Computed properties of Al2GaB3N6 (P31m)

This crystal was derived from AlBN2 (P3m1; itself made from AlN by substitution) by replacing 33.3% of the Al by Ga in an ordered pattern.

How was it computed?
The geometry is from PBEsol (VASP, 520 eV cutoff) under symmetry constraints. Single-point runs followed with G0W0@PBE (VASP). Values from the machine-learned potential PET-MAD-S 1.6 follow a separate relaxation.

Computing times, on virtual CPUs of a shared Intel Xeon server
Method | k-points | One run
PBEsol (VASP) | 6×6×6 | not given
LAK (VASP) | 6×6×6 | not given
HSE06@PBE (GPAW) | 3×4×4 | 5.4 min on 2 CPUs
G0W0@PBE (VASP) | 3×3×3 | not given
PET-MAD-S 1.6 | n/a | under 1 s on 1 CPU
One run is the wall time to compute the 12-atom cell from scratch, at fixed geometry with those k-points, plus any analysis of its bands, orbitals and charges, which differs between methods.

The G0W0@PBE gap is rough, as its k-mesh is coarse. The hardness isn't simulated, but is estimated as 0.151 times the shear modulus, by Teter's empirical rule. In tests on known covalent crystals, that was typically within 20% of the measured hardness, and at times 50% off. It leaves out the hardening of real samples by alloying, dopants and other defects.

What does the calculation predict?
Property | Method and value
Band gap (eV) | PBEsol gives 3.86, G0W0@PBE gives 5.43
Formation energy (eV/atom) | PBEsol gives −0.914, PET-MAD-S 1.6 gives −0.942
Volume per atom (Å³) | PBEsol gives 8.32, PET-MAD-S 1.6 gives 8.32
Mean static permittivity | PBEsol gives 10.4
Bulk modulus (GPa) | PBEsol gives 250, PET-MAD-S 1.6 gives 266
Vickers hardness estimate (GPa) | PBEsol gives 21.4, PET-MAD-S 1.6 gives 21.3

In PBEsol the gap is indirect; the valence edge is mainly N p.

What is known of its stability?
At 0 K, PBEsol finds no imaginary vibration at the zone centre.

Where are the atoms?
Trigonal, P31m (No. 157), with a = 4.945 Å, c = 4.713 Å
B 3c (0, 0.3340, 0.483)
N 3c (0, 0.3396, 0.162), 1a (0, 0, 0.587), 2b (1/3, 2/3, 0.599)
Ga 1a (0, 0, 0.994)
Al 2b (1/3, 2/3, 0.002)